Relaxed structures: Ta2AsP

A uniaxial stress strained Ta2AsP along [010]. Positive strain is tensile. Indices refer to the conventional cell of the ordered crystal (Imm2). On the tetragonal axes of the simpler crystal in which P and As aren't told apart, [010] is of the type <100>. The atoms and the rest of the lattice relaxed, so that the only stress is the imposed one.

Ta2AsP (Imm2), +1.5% uniaxial strain along [010], relaxed in PBE:
{"group": "Imm2", "cell": {"a": 3.36, "b": 3.469, "c": 11.528}, "sites": [["As", "2b", 0, 0.5, 0.083], ["P", "2a", 0, 0, 0.832], ["Ta", "2a", 0, 0, 0.2545], ["Ta", "2b", 0, 0.5, 0.4957]]}

Ta2AsP (Imm2), +3% uniaxial strain along [010], relaxed in PBE:
{"group": "Imm2", "cell": {"a": 3.343, "b": 3.52, "c": 11.468}, "sites": [["As", "2a", 0, 0, 0.083], ["P", "2b", 0, 0.5, 0.8315], ["Ta", "2a", 0, 0, 0.4964], ["Ta", "2b", 0, 0.5, 0.2543]]}

Ta2AsP (Imm2), +4.5% uniaxial strain along [010], relaxed in PBE:
{"group": "Imm2", "cell": {"a": 3.328, "b": 3.572, "c": 11.41}, "sites": [["As", "2b", 0, 0.5, 0.083], ["P", "2a", 0, 0, 0.8311], ["Ta", "2a", 0, 0, 0.2542], ["Ta", "2b", 0, 0.5, 0.497]]}

Ta2AsP (Imm2), +4.5% uniaxial strain along [010], other dimensions held, relaxed in PBE:
{"group": "Imm2", "cell": {"a": 3.378, "b": 3.572, "c": 11.59}, "sites": [["As", "2b", 0, 0.5, 0.083], ["P", "2a", 0, 0, 0.8317], ["Ta", "2a", 0, 0, 0.2543], ["Ta", "2b", 0, 0.5, 0.4963]]}
